Relaxed structures: Zr2Co2Al

Films of Zr2Co2Al with (010) faces were cut to different thicknesses. Each has the bulk's composition, and bare surfaces. Indices refer to the conventional cell of the ordered crystal (Immm). The in-plane lattice was held at the bulk's, and all atoms relaxed.

Zr2Co2Al (Immm), relaxed in r2SCAN+rVV10:
{"group": "Immm", "cell": {"a": 4.019, "b": 5.218, "c": 7.495}, "sites": [["Al", "2b", 0, 0.5, 0.5], ["Co", "4g", 0, 0.2687, 0], ["Zr", "4i", 0, 0, 0.2966]]}

The (010) surface of Zr2Co2Al (Immm), 7.8 Å film, relaxed in r2SCAN:
15
Lattice="7.5191 0 0 0 4.0271 0 0 0 20.5828" pbc="T T F"
Co 0 0 6.795
Al 3.76 0 7.684
Zr 1.562 2.014 7.705
Zr 5.957 2.014 7.705
Co 0 0 8.938
Co 3.76 2.014 9.016
Zr 2.233 0 10.291
Zr 5.286 0 10.291
Al 0 2.014 10.291
Co 0 0 11.645
Co 3.76 2.014 11.567
Al 3.76 0 12.898
Zr 1.562 2.014 12.878
Zr 5.957 2.014 12.878
Co 0 0 13.788

The (010) surface of Zr2Co2Al (Immm), 7.8 Å film, relaxed in PBEsol:
15
Lattice="7.4938 0 0 0 3.9894 0 0 0 20.5828" pbc="T T F"
Co 0 0 6.804
Al 3.747 0 7.68
Zr 1.546 1.995 7.727
Zr 5.947 1.995 7.727
Co 0 0 8.948
Co 3.747 1.995 9.04
Zr 2.231 0 10.291
Zr 5.263 0 10.291
Al 0 1.995 10.291
Co 3.747 1.995 11.543
Co 0 0 11.635
Al 3.747 0 12.902
Zr 1.546 1.995 12.855
Zr 5.947 1.995 12.855
Co 0 0 13.779

The (010) surface of Zr2Co2Al (Immm), 7.8 Å film, relaxed in r2SCAN+rVV10:
15
Lattice="7.4959 0 0 0 4.0181 0 0 0 20.5828" pbc="T T F"
Co 0 0 6.798
Al 3.748 0 7.68
Zr 1.557 2.009 7.707
Zr 5.939 2.009 7.707
Co 0 0 8.94
Co 3.748 2.009 9.021
Zr 2.229 0 10.291
Zr 5.267 0 10.291
Al 0 2.009 10.291
Co 0 0 11.643
Co 3.748 2.009 11.562
Al 3.748 0 12.903
Zr 1.557 2.009 12.875
Zr 5.939 2.009 12.875
Co 0 0 13.785

The (010) surface of Zr2Co2Al (Immm), 10.4 Å film, relaxed in r2SCAN:
20
Lattice="7.5191 0 0 0 4.0271 0 0 0 23.1781" pbc="T T F"
Co 0 0 6.828
Al 3.76 0 7.633
Zr 1.536 2.014 7.711
Zr 5.983 2.014 7.711
Co 3.76 2.014 8.924
Co 0 0 9.006
Zr 2.23 0 10.272
Zr 5.29 0 10.272
Al 0 2.014 10.347
Co 3.76 2.014 11.403
Co 0 0 11.775
Al 3.76 0 12.831
Zr 1.53 2.014 12.906
Zr 5.989 2.014 12.906
Co 3.76 2.014 14.172
Co 0 0 14.254
Zr 2.223 0 15.467
Zr 5.296 0 15.467
Al 0 2.014 15.546
Co 3.76 2.014 16.35

The (010) surface of Zr2Co2Al (Immm), 10.4 Å film, relaxed in PBEsol:
20
Lattice="7.4938 0 0 0 3.9894 0 0 0 23.1781" pbc="T T F"
Co 0 0 6.85
Al 3.747 0 7.633
Zr 1.522 1.995 7.743
Zr 5.972 1.995 7.743
Co 0 0 9.026
Co 3.747 1.995 8.967
Zr 2.225 0 10.278
Zr 5.268 0 10.278
Al 0 1.995 10.358
Co 3.747 1.995 11.4
Co 0 0 11.778
Al 3.747 0 12.82
Zr 1.522 1.995 12.9
Zr 5.972 1.995 12.9
Co 0 0 14.211
Co 3.747 1.995 14.152
Zr 2.225 0 15.435
Zr 5.269 0 15.435
Al 0 1.995 15.545
Co 3.747 1.995 16.328

The (010) surface of Zr2Co2Al (Immm), 10.4 Å film, relaxed in r2SCAN+rVV10:
20
Lattice="7.4959 0 0 0 4.0181 0 0 0 23.1781" pbc="T T F"
Co 0 0 6.834
Al 3.748 0 7.631
Zr 1.532 2.009 7.717
Zr 5.964 2.009 7.717
Co 3.748 2.009 8.934
Co 0 0 9.011
Zr 2.224 0 10.274
Zr 5.272 0 10.274
Al 0 2.009 10.35
Co 3.748 2.009 11.403
Co 0 0 11.775
Al 3.748 0 12.829
Zr 1.524 2.009 12.904
Zr 5.972 2.009 12.904
Co 0 0 14.244
Co 3.748 2.009 14.167
Zr 2.216 0 15.461
Zr 5.279 0 15.461
Al 0 2.009 15.547
Co 3.748 2.009 16.344

The (010) surface of Zr2Co2Al (Immm), 13.0 Å film, relaxed in r2SCAN:
25
Lattice="7.5191 0 0 0 4.0271 0 0 0 25.7735" pbc="T T F"
Co 0 0 6.808
Al 3.76 0 7.635
Zr 1.547 2.014 7.697
Zr 5.972 2.014 7.697
Co 3.76 2.014 8.945
Co 0 0 8.971
Zr 2.236 0 10.264
Zr 5.283 0 10.264
Al 0 2.014 10.313
Co 3.76 2.014 11.453
Co 0 0 11.723
Al 3.76 0 12.887
Zr 1.559 2.014 12.887
Zr 5.96 2.014 12.887
Co 0 0 14.051
Co 3.76 2.014 14.321
Zr 2.236 0 15.51
Zr 5.283 0 15.51
Al 0 2.014 15.461
Co 0 0 16.803
Co 3.76 2.014 16.829
Al 3.76 0 18.138
Zr 1.547 2.014 18.076
Zr 5.972 2.014 18.076
Co 0 0 18.966

The (010) surface of Zr2Co2Al (Immm), 13.0 Å film, relaxed in PBEsol:
25
Lattice="7.4938 0 0 0 3.9894 0 0 0 25.7735" pbc="T T F"
Co 0 0 6.836
Al 3.747 0 7.647
Zr 1.532 1.995 7.739
Zr 5.962 1.995 7.739
Co 0 0 9.001
Co 3.747 1.995 8.994
Zr 2.233 0 10.279
Zr 5.261 0 10.279
Al 0 1.995 10.331
Co 3.747 1.995 11.453
Co 0 0 11.731
Al 3.747 0 12.887
Zr 1.551 1.995 12.887
Zr 5.942 1.995 12.887
Co 0 0 14.042
Co 3.747 1.995 14.32
Al 0 1.995 15.443
Zr 2.233 0 15.495
Zr 5.261 0 15.495
Co 0 0 16.773
Co 3.747 1.995 16.779
Zr 1.532 1.995 18.035
Zr 5.962 1.995 18.035
Al 3.747 0 18.126
Co 0 0 18.937

The (010) surface of Zr2Co2Al (Immm), 13.0 Å film, relaxed in r2SCAN+rVV10:
25
Lattice="7.4959 0 0 0 4.0181 0 0 0 25.7735" pbc="T T F"
Co 0 0 6.816
Al 3.748 0 7.637
Zr 1.542 2.009 7.706
Zr 5.954 2.009 7.706
Co 0 0 8.978
Co 3.748 2.009 8.957
Zr 2.23 0 10.269
Zr 5.265 0 10.269
Al 0 2.009 10.318
Co 3.748 2.009 11.455
Co 0 0 11.725
Al 3.748 0 12.887
Zr 1.553 2.009 12.887
Zr 5.943 2.009 12.887
Co 0 0 14.049
Co 3.748 2.009 14.318
Zr 2.23 0 15.505
Zr 5.265 0 15.505
Al 0 2.009 15.456
Co 0 0 16.795
Co 3.748 2.009 16.816
Al 3.748 0 18.137
Zr 1.542 2.009 18.068
Zr 5.954 2.009 18.068
Co 0 0 18.958

The (010) surface of Zr2Co2Al (Immm), 15.6 Å film, relaxed in r2SCAN:
30
Lattice="7.5191 0 0 0 4.0271 0 0 0 28.3688" pbc="T T F"
Co 0 0 6.804
Al 3.76 0 7.62
Zr 1.543 2.014 7.69
Zr 5.976 2.014 7.69
Co 3.76 2.014 8.922
Co 0 0 8.972
Zr 2.236 0 10.253
Zr 5.283 0 10.253
Al 0 2.014 10.31
Co 3.76 2.014 11.424
Co 0 0 11.734
Al 3.76 0 12.848
Zr 1.541 2.014 12.879
Zr 5.978 2.014 12.879
Co 0 0 14.12
Co 3.76 2.014 14.249
Zr 2.219 0 15.489
Zr 5.3 0 15.489
Al 0 2.014 15.521
Co 3.76 2.014 16.635
Co 0 0 16.944
Al 3.76 0 18.059
Zr 1.524 2.014 18.116
Zr 5.995 2.014 18.116
Co 0 0 19.447
Co 3.76 2.014 19.396
Zr 2.217 0 20.679
Zr 5.302 0 20.679
Al 0 2.014 20.749
Co 3.76 2.014 21.565

The (010) surface of Zr2Co2Al (Immm), 15.6 Å film, relaxed in PBEsol:
30
Lattice="7.4938 0 0 0 3.9894 0 0 0 28.3688" pbc="T T F"
Co 0 0 6.841
Al 3.747 0 7.642
Zr 1.528 1.995 7.741
Zr 5.965 1.995 7.741
Co 0 0 9.01
Co 3.747 1.995 8.984
Zr 2.232 0 10.278
Zr 5.262 0 10.278
Al 0 1.995 10.337
Co 3.747 1.995 11.442
Co 0 0 11.751
Al 3.747 0 12.859
Zr 1.532 1.995 12.889
Zr 5.961 1.995 12.889
Co 0 0 14.11
Co 3.747 1.995 14.259
Zr 2.214 0 15.48
Zr 5.279 0 15.48
Al 0 1.995 15.51
Co 3.747 1.995 16.618
Co 0 0 16.927
Al 3.747 0 18.032
Zr 1.515 1.995 18.09
Zr 5.979 1.995 18.09
Co 0 0 19.385
Co 3.747 1.995 19.359
Zr 2.219 0 20.628
Zr 5.275 0 20.628
Al 0 1.995 20.727
Co 3.747 1.995 21.528

The (010) surface of Zr2Co2Al (Immm), 15.6 Å film, relaxed in r2SCAN+rVV10:
30
Lattice="7.4959 0 0 0 4.0181 0 0 0 28.3688" pbc="T T F"
Co 0 0 6.815
Al 3.748 0 7.625
Zr 1.538 2.009 7.701
Zr 5.958 2.009 7.701
Co 3.748 2.009 8.938
Co 0 0 8.983
Zr 2.23 0 10.261
Zr 5.265 0 10.261
Al 0 2.009 10.318
Co 3.748 2.009 11.431
Co 0 0 11.738
Al 3.748 0 12.851
Zr 1.535 2.009 12.882
Zr 5.961 2.009 12.882
Co 0 0 14.118
Co 3.748 2.009 14.251
Zr 2.213 0 15.486
Zr 5.283 0 15.486
Al 0 2.009 15.518
Co 3.748 2.009 16.63
Co 0 0 16.938
Al 3.748 0 18.051
Zr 1.518 2.009 18.108
Zr 5.978 2.009 18.108
Co 0 0 19.43
Co 3.748 2.009 19.386
Zr 2.21 0 20.667
Zr 5.286 0 20.667
Al 0 2.009 20.744
Co 3.748 2.009 21.554
